Relaxed structures from a DFT study of Si on In's site in InN (P63mc)

They can include metastable forms and reference structures, such as a clean host or a free molecule. Learned potentials proposed many of the starting structures, and made any amorphous part.

A periodic cell (In35N36Si, charge +1), relaxed in r2SCAN:
72
Lattice="10.6423 0 0 5.3212 9.2165 0 0 0 11.4437" pbc="T T T"
Si 10.65 2.054 0.009
In 10.653 8.198 0.003
N 10.645 2.048 1.807
N 7.101 2.049 2.148
N 8.869 5.116 2.146
N 12.419 5.115 2.15
N 7.095 8.192 2.145
N 14.196 8.192 2.147
N 3.547 2.05 2.151
N 5.323 5.118 2.167
N 10.645 8.191 2.169
In 1.754 1.034 2.772
In 8.891 1.034 2.775
In 10.643 4.072 2.773
In 5.324 1.025 2.853
In 3.549 4.096 2.864
In 7.099 4.095 2.861
In 5.324 7.168 2.859
In 8.869 7.166 2.851
In 12.421 7.167 2.852
N 1.765 1.037 4.948
N 10.651 4.078 4.949
N 5.329 1.035 5.029
N 8.894 1.036 4.95
N 3.55 4.095 5.037
N 7.111 4.094 5.035
N 5.33 7.179 5.032
N 8.872 7.168 5.028
N 12.432 7.167 5.029
In 3.537 2.04 5.711
In 7.123 2.039 5.712
In 10.651 2.051 5.693
In 5.332 5.124 5.704
In 8.897 5.113 5.71
In 12.405 5.113 5.71
In 7.104 8.217 5.708
In 10.652 8.196 5.706
In 14.198 8.217 5.71
N 10.643 2.043 7.845
N 3.523 2.027 7.907
N 7.124 2.027 7.908
N 5.323 5.116 7.874
N 8.898 5.103 7.905
N 12.39 5.103 7.906
N 7.098 8.22 7.903
N 10.644 8.19 7.88
N 14.19 8.22 7.905
In 1.731 1.046 8.623
In 5.323 1.017 8.568
In 8.914 1.045 8.625
In 10.644 4.041 8.621
In 3.55 4.094 8.556
In 7.095 4.094 8.558
In 5.323 7.163 8.556
In 8.872 7.168 8.565
In 12.415 7.168 8.566
N 3.557 4.1 10.726
N 7.103 4.101 10.727
N 5.331 7.17 10.726
N 8.871 7.168 10.749
N 12.433 7.165 10.749
N 5.328 1.039 10.751
N 1.492 1.199 10.861
N 9.164 1.193 10.864
N 10.654 3.768 10.86
In 3.514 2.075 11.438
In 7.144 2.073 11.435
In 5.331 5.125 11.437
In 8.878 5.083 11.435
In 12.425 5.078 11.438
In 7.067 8.219 11.432
In 14.236 8.219 11.434

A periodic cell (In69N70Si, charge +1), relaxed in r2SCAN:
140
Lattice="10.6423 6.1444 -5.7219 3.5474 12.2887 5.7219 12.4161 -3.0722 5.7219" pbc="T T T"
N 10.644 8.194 -3.918
N 8.884 5.132 -3.573
N 12.411 5.126 -3.575
In 7.102 4.105 -2.882
In 10.646 4.086 -2.868
In 8.898 7.186 -2.938
In 12.389 7.182 -2.943
N 8.891 7.18 -0.765
N 12.394 7.18 -0.77
N 10.643 10.214 -0.769
N 7.097 4.099 -0.712
N 10.652 4.087 -0.7
N 14.211 4.096 -0.697
N 17.811 4.108 -0.693
N 15.963 7.165 -0.714
N 14.193 10.241 -0.712
N 12.414 13.313 -0.713
In 7.062 2.049 -0.026
In 10.641 2.039 0.002
In 14.18 2.044 0.001
In 3.474 2.065 -0.019
In 5.319 5.119 -0.023
In 8.876 5.129 -0.034
In 12.425 5.132 -0.032
In 15.997 5.119 -0.015
In 19.586 5.141 -0.011
In 7.106 8.194 -0.034
In 10.643 8.193 -0.002
In 14.18 8.186 -0.037
In 17.735 8.191 -0.02
In 8.884 11.266 -0.032
In 12.406 11.259 -0.037
In 15.97 11.269 -0.02
In 14.187 14.335 -0.019
N 7.086 2.046 2.146
N 3.533 2.05 2.141
N 1.768 5.106 2.142
N 5.321 5.12 2.147
N 8.877 5.121 2.142
N 12.418 5.127 2.143
N 19.527 5.128 2.149
N 7.1 8.199 2.142
N 14.182 8.185 2.137
N 21.287 8.185 2.148
N 8.875 11.264 2.143
N 12.406 11.263 2.137
N 5.329 -1.027 2.163
N 10.663 2.028 2.188
N 14.162 2.026 2.188
N 17.738 2.049 2.155
N 15.965 5.112 2.16
N 10.643 8.192 2.161
N 17.73 8.186 2.152
N 15.961 11.264 2.152
N 19.516 11.26 2.153
N 10.636 14.342 2.161
N 14.181 14.335 2.152
N 17.736 14.344 2.153
In 5.312 1.024 2.839
In 8.859 1.027 2.838
In 15.966 1.025 2.837
In 3.553 4.099 2.844
In 7.099 4.098 2.835
In 10.651 4.091 2.839
In 14.183 4.088 2.84
In 17.747 4.098 2.84
In 23.056 7.138 2.78
In 5.324 7.171 2.835
In 15.954 7.167 2.85
In 14.181 10.236 2.827
In 17.737 10.237 2.838
In 7.095 10.251 2.838
In 8.858 13.311 2.84
In 15.961 13.315 2.838
In 17.739 16.389 2.85
In 12.412 0.969 2.889
In 8.866 7.167 2.85
In 12.418 7.168 2.856
In 19.502 7.177 2.854
In 10.643 10.242 2.856
In 21.289 10.24 2.85
In 12.41 13.306 2.85
In 19.504 13.309 2.853
N 8.873 1.022 5.006
N 15.958 1.019 5.004
N 10.668 4.036 5.016
N 14.162 4.029 5.017
N 7.102 4.092 5.007
N 17.742 4.095 5.01
N 5.322 7.175 5.007
N 8.864 7.164 5.022
N 12.418 7.16 5.031
N 15.953 7.153 5.03
N 19.509 7.179 5.022
N 3.549 10.244 5.007
N 10.637 10.244 5.031
N 14.182 10.235 5.002
N 17.739 10.234 5.01
N 7.057 10.29 5.016
N 21.296 10.258 5.026
N 8.798 13.321 5.017
N 12.4 13.309 5.031
N 15.96 13.316 5.01
N 19.515 13.314 5.034
N 23.106 13.368 5.029
N 10.938 -1.878 5.131
N 13.893 -1.879 5.128
N 12.414 0.684 5.128
Si 12.416 -1.023 5.722
In 10.659 1.982 5.708
In 14.168 1.976 5.704
In 8.883 5.101 5.703
In 12.416 5.107 5.715
In 15.947 5.09 5.696
In 7.085 8.214 5.703
In 10.638 8.189 5.719
In 14.188 8.2 5.726
In 17.729 8.194 5.723
In 5.273 11.313 5.706
In 8.857 11.271 5.713
In 12.422 11.258 5.726
In 15.96 11.263 5.676
In 19.503 11.258 5.723
In 23.075 11.294 5.708
In 21.297 14.343 5.708
In 24.888 14.391 5.71
N 15.961 11.264 7.837
N 12.417 5.129 7.885
N 15.957 5.113 7.868
N 10.639 8.191 7.891
N 14.194 8.225 7.912
N 17.73 8.221 7.91
N 12.446 11.252 7.913
N 19.478 11.251 7.91
In 14.185 4.088 8.562
In 12.421 7.179 8.576
In 15.961 7.158 8.559
In 10.654 10.239 8.576
In 14.236 10.267 8.616
In 17.687 10.265 8.611

A periodic cell (In35N36Si, charge +1), relaxed in HSE06:
72
Lattice="10.6423 0 0 5.3212 9.2165 0 0 0 11.4437" pbc="T T T"
In 10.652 8.198 0.004
N 10.645 2.048 1.805
N 3.549 2.05 2.148
N 7.099 2.05 2.149
N 8.868 5.116 2.148
N 12.421 5.116 2.148
N 7.094 8.189 2.148
N 14.196 8.19 2.15
N 5.323 5.118 2.164
N 10.645 8.191 2.171
In 1.758 1.033 2.768
In 8.888 1.032 2.771
In 10.644 4.074 2.77
In 5.323 1.024 2.855
In 3.55 4.095 2.864
In 7.096 4.096 2.864
In 5.324 7.165 2.863
In 8.87 7.166 2.855
In 12.419 7.166 2.856
N 1.766 1.034 4.946
N 8.891 1.034 4.949
N 10.65 4.082 4.948
N 5.33 1.034 5.03
N 3.549 4.095 5.034
N 7.11 4.096 5.035
N 5.33 7.179 5.034
N 8.872 7.168 5.031
N 12.43 7.168 5.032
In 3.538 2.041 5.708
In 7.121 2.042 5.712
In 10.65 2.051 5.68
In 5.329 5.123 5.706
In 8.894 5.114 5.712
In 12.407 5.113 5.71
In 7.103 8.216 5.711
In 10.651 8.196 5.712
In 14.199 8.215 5.711
N 10.645 2.045 7.832
N 3.524 2.028 7.905
N 7.123 2.029 7.908
N 5.323 5.117 7.877
N 8.9 5.104 7.908
N 12.39 5.104 7.905
N 7.099 8.222 7.907
N 10.645 8.19 7.886
N 14.191 8.22 7.907
In 5.323 1.02 8.571
In 8.918 1.049 8.614
In 1.729 1.05 8.614
In 10.646 4.038 8.615
In 3.548 4.093 8.556
In 7.098 4.094 8.558
In 5.324 7.166 8.558
In 8.873 7.168 8.571
In 12.416 7.167 8.572
N 3.557 4.101 10.726
N 7.104 4.104 10.728
N 5.332 7.169 10.729
N 5.33 1.04 10.755
N 8.867 7.167 10.756
N 12.436 7.166 10.756
N 1.5 1.196 10.853
N 9.151 1.187 10.854
N 10.655 3.767 10.855
Si 10.646 2.046 11.443
In 3.514 2.078 11.436
In 7.144 2.078 11.438
In 5.33 5.123 11.436
In 8.88 5.078 11.436
In 12.424 5.075 11.436
In 7.063 8.222 11.437
In 14.241 8.219 11.438

A periodic cell (In35N36Si, net moment 1 μB), relaxed in HSE06:
72
Lattice="10.6423 0 0 5.3212 9.2165 0 0 0 11.4437" pbc="T T T"
Si 10.651 2.052 0.006
In 10.651 8.196 0.004
N 10.646 2.047 1.809
N 7.102 2.051 2.148
N 8.87 5.116 2.146
N 12.421 5.115 2.149
N 7.095 8.191 2.145
N 14.198 8.192 2.146
N 3.548 2.051 2.151
N 5.325 5.118 2.168
N 10.646 8.192 2.171
In 1.759 1.031 2.773
In 8.887 1.032 2.775
In 10.644 4.075 2.771
In 8.87 7.166 2.85
In 5.325 1.025 2.853
In 3.55 4.096 2.866
In 7.099 4.095 2.864
In 5.325 7.168 2.861
In 12.421 7.166 2.851
N 1.766 1.035 4.95
N 10.65 4.08 4.948
N 5.328 1.034 5.029
N 8.892 1.035 4.952
N 3.549 4.095 5.037
N 7.109 4.095 5.036
N 5.329 7.178 5.032
N 8.871 7.168 5.026
N 12.43 7.167 5.027
In 3.538 2.041 5.711
In 7.12 2.041 5.712
In 10.651 2.051 5.686
In 5.33 5.124 5.707
In 8.895 5.114 5.709
In 12.406 5.114 5.71
In 7.104 8.214 5.709
In 10.651 8.195 5.707
In 14.198 8.214 5.71
N 10.645 2.046 7.839
N 3.526 2.03 7.907
N 7.125 2.031 7.908
N 5.324 5.119 7.877
N 8.898 5.106 7.904
N 12.393 5.106 7.905
N 7.099 8.221 7.904
N 10.646 8.191 7.88
N 14.192 8.222 7.905
In 1.731 1.048 8.616
In 5.324 1.018 8.571
In 8.916 1.047 8.619
In 10.645 4.043 8.615
In 3.55 4.095 8.559
In 7.097 4.096 8.56
In 5.324 7.166 8.558
In 8.875 7.169 8.569
In 12.415 7.17 8.569
N 3.554 4.099 10.729
N 7.101 4.099 10.729
N 5.328 7.169 10.728
N 5.326 1.037 10.753
N 8.869 7.167 10.751
N 12.431 7.164 10.751
N 1.494 1.195 10.856
N 9.162 1.191 10.86
N 10.652 3.766 10.855
In 3.514 2.075 11.439
In 7.143 2.072 11.436
In 5.329 5.124 11.438
In 8.875 5.08 11.435
In 12.423 5.077 11.437
In 7.065 8.215 11.434
In 14.234 8.218 11.434

A periodic cell (In35N36Si, charge +1), relaxed in DD-RSH-CAM:
72
Lattice="10.6423 0 0 5.3212 9.2165 0 0 0 11.4437" pbc="T T T"
Si 10.646 2.046 -0.001
In 10.652 8.198 0.005
N 10.645 2.048 1.803
N 3.55 2.05 2.148
N 7.099 2.05 2.15
N 8.867 5.116 2.148
N 12.421 5.116 2.149
N 7.094 8.188 2.148
N 5.323 5.118 2.165
N 10.645 8.191 2.171
N 14.196 8.189 2.15
In 1.758 1.033 2.765
In 8.888 1.032 2.768
In 10.644 4.074 2.767
In 5.323 1.025 2.854
In 3.55 4.095 2.864
In 7.096 4.096 2.864
In 5.324 7.165 2.863
In 8.87 7.166 2.855
In 12.419 7.165 2.855
N 1.766 1.035 4.944
N 8.891 1.035 4.947
N 10.65 4.083 4.946
N 5.331 1.034 5.031
N 3.549 4.095 5.035
N 7.111 4.096 5.035
N 5.33 7.179 5.035
N 8.872 7.168 5.032
N 12.43 7.169 5.032
In 3.538 2.041 5.708
In 7.121 2.042 5.711
In 10.65 2.051 5.678
In 5.329 5.123 5.706
In 8.894 5.114 5.712
In 12.407 5.113 5.709
In 7.104 8.216 5.71
In 10.651 8.196 5.712
In 14.199 8.216 5.711
N 10.644 2.045 7.829
N 3.523 2.027 7.905
N 7.124 2.028 7.909
N 5.323 5.117 7.877
N 8.9 5.103 7.908
N 12.389 5.104 7.906
N 7.099 8.222 7.907
N 10.645 8.19 7.887
N 14.19 8.221 7.908
In 5.323 1.02 8.572
In 8.92 1.05 8.614
In 1.727 1.051 8.614
In 10.645 4.035 8.616
In 3.548 4.093 8.556
In 7.098 4.094 8.558
In 5.324 7.166 8.559
In 8.873 7.167 8.571
In 12.416 7.167 8.572
N 3.557 4.102 10.726
N 7.103 4.104 10.729
N 5.333 7.168 10.73
N 5.33 1.041 10.756
N 8.867 7.167 10.757
N 12.437 7.166 10.757
N 1.498 1.198 10.854
N 9.153 1.188 10.855
N 10.655 3.764 10.856
In 3.512 2.079 11.436
In 7.146 2.08 11.438
In 5.33 5.123 11.436
In 8.88 5.076 11.437
In 12.424 5.073 11.437
In 7.062 8.223 11.437
In 14.243 8.22 11.438

A periodic cell (In35N36Si, net moment 1 μB), relaxed in DD-RSH-CAM:
72
Lattice="10.6423 0 0 5.3212 9.2165 0 0 0 11.4437" pbc="T T T"
Si 10.651 2.053 0.007
In 10.651 8.196 0.005
N 10.646 2.047 1.806
N 7.101 2.051 2.148
N 8.869 5.116 2.146
N 12.421 5.115 2.149
N 7.094 8.19 2.145
N 14.198 8.191 2.147
N 3.549 2.051 2.151
N 5.325 5.118 2.169
N 10.646 8.192 2.171
In 1.759 1.031 2.769
In 8.887 1.032 2.771
In 10.644 4.075 2.768
In 8.87 7.166 2.849
In 5.325 1.025 2.852
In 3.55 4.096 2.866
In 7.099 4.095 2.864
In 5.324 7.167 2.861
In 12.421 7.166 2.85
N 1.766 1.035 4.948
N 10.65 4.08 4.947
N 5.328 1.034 5.029
N 8.892 1.035 4.95
N 3.549 4.095 5.038
N 7.109 4.095 5.036
N 5.329 7.178 5.033
N 8.872 7.168 5.027
N 12.43 7.167 5.027
In 3.538 2.041 5.711
In 7.121 2.041 5.712
In 10.651 2.051 5.684
In 5.33 5.124 5.707
In 8.895 5.114 5.709
In 12.406 5.114 5.71
In 7.104 8.215 5.709
In 10.652 8.195 5.708
In 14.198 8.215 5.71
N 10.645 2.046 7.837
N 3.525 2.03 7.908
N 7.125 2.03 7.909
N 5.324 5.118 7.878
N 8.899 5.105 7.905
N 12.392 5.105 7.906
N 7.099 8.222 7.905
N 10.645 8.191 7.881
N 14.192 8.222 7.906
In 1.729 1.049 8.616
In 5.324 1.018 8.571
In 8.918 1.048 8.619
In 10.645 4.04 8.616
In 3.55 4.095 8.559
In 7.097 4.095 8.56
In 5.324 7.166 8.559
In 8.874 7.169 8.569
In 12.416 7.17 8.569
N 3.555 4.099 10.729
N 7.1 4.099 10.729
N 5.328 7.169 10.728
N 5.326 1.038 10.754
N 8.868 7.167 10.752
N 12.431 7.165 10.752
N 1.492 1.197 10.857
N 9.165 1.193 10.861
N 10.652 3.764 10.857
In 3.513 2.076 11.439
In 7.144 2.073 11.436
In 5.329 5.124 11.438
In 8.875 5.078 11.435
In 12.423 5.075 11.437
In 7.063 8.216 11.434
In 14.236 8.219 11.435
